Orthorhombic BaLaGe2 from first principles

This crystal was derived from BaLaSi2 (Cmcm) by replacing Si by Ge.

r2SCAN: meta-GGA DFT (our DFT code), gave the structure
HSE06: hybrid DFT (our DFT code), relaxed for itself
PBEsol: plane-wave DFT (our DFT code), relaxed for itself
MACE-MPA-0: machine-learned potential, relaxed for itself

Computing times, on virtual CPUs of a shared AMD EPYC server
Method | k-points | One run
r2SCAN (our DFT code) | 8×8×5 | 91 s on 1 CPU
r2SCAN (VASP) | 8×8×5 | not given
PBEsol (our DFT code) | 8×8×5 | 56 s on 1 CPU
MS-B86bl (VASP) | 8×8×5 | not given
HSE06 (our DFT code) | 7×7×4 | 58 s on 8 CPUs
MACE-MPA-0 | n/a | under 1 s on 1 CPU
One run is the wall time to compute the 8-atom cell from scratch, at fixed geometry with those k-points, plus any analysis of its bands, orbitals and charges, which differs between methods.

HSE06 tends to make a metal's bands too wide and its moments too large, so a GGA is often nearer to measurement. The density of states is a broadened average over interpolated bands, and can be 20% or more from the value at the Fermi level itself.

The crystal is orthorhombic (Cmcm). Its primitive cell in extended XYZ format, in Å:
8
Lattice="2.3531 -7.4994 0 2.3531 7.4994 0 0 0 6.8569" pbc="T T T"
Ge 2.353 -1.253 0.412
Ge 2.353 1.253 6.445
Ge 2.353 1.253 3.84
Ge 2.353 -1.253 3.017
Ba 2.353 -4.144 5.143
Ba 2.353 4.144 1.714
La 2.353 6.849 5.143
La 2.353 -6.849 1.714

Property | Method and value
Formation energy (eV/atom) | r2SCAN gives −0.813, HSE06 gives −0.790, PBEsol gives −0.763, MACE-MPA-0 gives −0.713
Volume per atom (Å³) | r2SCAN gives 30.25, HSE06 gives 30.18, PBEsol gives 28.92, MACE-MPA-0 gives 30.37
Bulk modulus (GPa) | MACE-MPA-0 gives 35
Density of states within 0.4 eV of E_F (states/eV per atom) | r2SCAN gives 0.65, HSE06 gives 0.56, PBEsol gives 0.68

It has no band gap in r2SCAN. It has none in HSE06 either. r2SCAN-L in the program VASP has no result, as it failed a test of convergence.

At 0 K, MACE-MPA-0 finds no imaginary vibration in a supercell of 64 atoms.